Relaxed structures: Hf4Se

The outermost plane of Hf on both faces of a (100) film of Hf4Se was replaced by Ti, Zr or Sn. The film has 10 atoms in its cell. They relaxed, at the in-plane lattice that an earlier step gave it.

A (100) film of Hf4Se, about 8 Å thick, relaxed in PBEsol (our DFT code):
10
Lattice="-6.0768 0 0 0 -4.1193 0 0 0 20.3331" pbc="T T F"
Hf -0.76 0 7.145
Se -3.798 0 7.232
Hf -5.314 -2.06 8.577
Hf -2.282 -2.06 8.577
Hf -0.76 0 10.128
Hf -3.798 0 10.206
Hf -5.32 -2.06 11.757
Hf -2.276 -2.06 11.757
Se -0.76 0 13.102
Hf -3.798 0 13.19

A (100) film of Hf4Se, about 8 Å thick, relaxed in r2SCAN (GPAW):
10
Lattice="-6.0768 0 0 0 -4.1193 0 0 0 20.3331" pbc="T T F"
Hf -0.76 0 7.065
Se -3.798 0 7.2
Hf -5.321 -2.06 8.557
Hf -2.275 -2.06 8.557
Hf -0.76 0 10.087
Hf -3.798 0 10.247
Hf -5.313 -2.06 11.777
Hf -2.283 -2.06 11.777
Se -0.76 0 13.134
Hf -3.798 0 13.269

A (100) film of Hf4Se, about 8 Å thick, with Ti for the outermost Hf, spin-polarized, relaxed in PBEsol (our DFT code):
10
Lattice="-6.0768 0 0 0 -4.1193 0 0 0 19.0451" pbc="T T F"
Se -3.798 0 6.601
Ti -0.76 0 6.617
Hf -5.347 -2.06 7.919
Hf -2.249 -2.06 7.919
Hf -0.76 0 9.484
Hf -3.798 0 9.562
Hf -5.288 -2.06 11.127
Hf -2.308 -2.06 11.127
Ti -3.798 0 12.429
Se -0.76 0 12.446

A (100) film of Hf4Se, about 8 Å thick, with Ti for the outermost Hf, spin-polarized, relaxed in r2SCAN (GPAW):
10
Lattice="-6.0768 0 0 0 -4.1193 0 0 0 19.0451" pbc="T T F"
Se -3.798 0 6.542
Ti -0.76 0 6.509
Hf -5.359 -2.06 7.882
Hf -2.237 -2.06 7.882
Hf -0.76 0 9.48
Hf -3.798 0 9.567
Hf -5.276 -2.06 11.164
Hf -2.32 -2.06 11.164
Ti -3.798 0 12.537
Se -0.76 0 12.505

A (100) film of Hf4Se, about 8 Å thick, with Zr for the outermost Hf, relaxed in PBEsol (our DFT code):
10
Lattice="-6.0768 0 0 0 -4.1193 0 0 0 19.0451" pbc="T T F"
Zr -0.76 0 6.47
Se -3.798 0 6.583
Hf -5.313 -2.06 7.926
Hf -2.283 -2.06 7.926
Hf -0.76 0 9.492
Hf -3.798 0 9.555
Hf -5.321 -2.06 11.12
Hf -2.275 -2.06 11.12
Se -0.76 0 12.463
Zr -3.798 0 12.577

A (100) film of Hf4Se, about 8 Å thick, with Zr for the outermost Hf, relaxed in r2SCAN (GPAW):
10
Lattice="-6.0768 0 0 0 -4.1193 0 0 0 19.0451" pbc="T T F"
Zr -0.76 0 6.401
Se -3.798 0 6.545
Hf -5.319 -2.06 7.902
Hf -2.277 -2.06 7.902
Hf -0.76 0 9.467
Hf -3.798 0 9.579
Hf -5.316 -2.06 11.144
Hf -2.28 -2.06 11.144
Se -0.76 0 12.501
Zr -3.798 0 12.646

A (100) film of Hf4Se, about 8 Å thick, with Sn for the outermost Hf, relaxed in PBEsol (our DFT code):
10
Lattice="-6.0768 0 0 0 -4.1193 0 0 0 19.0451" pbc="T T F"
Sn -0.76 0 6.298
Se -3.798 0 6.664
Hf -5.336 -2.06 7.828
Hf -2.26 -2.06 7.828
Hf -3.798 0 9.539
Hf -0.76 0 9.508
Hf -5.298 -2.06 11.218
Hf -2.298 -2.06 11.218
Se -0.76 0 12.382
Sn -3.798 0 12.749

A (100) film of Hf4Se, about 8 Å thick, with Sn for the outermost Hf, relaxed in r2SCAN (GPAW):
10
Lattice="-6.0768 0 0 0 -4.1193 0 0 0 19.0451" pbc="T T F"
Sn -0.76 0 6.236
Se -3.798 0 6.629
Hf -5.344 -2.06 7.804
Hf -2.252 -2.06 7.804
Hf -3.798 0 9.543
Hf -0.76 0 9.503
Hf -5.291 -2.06 11.242
Hf -2.305 -2.06 11.242
Se -0.76 0 12.418
Sn -3.798 0 12.81
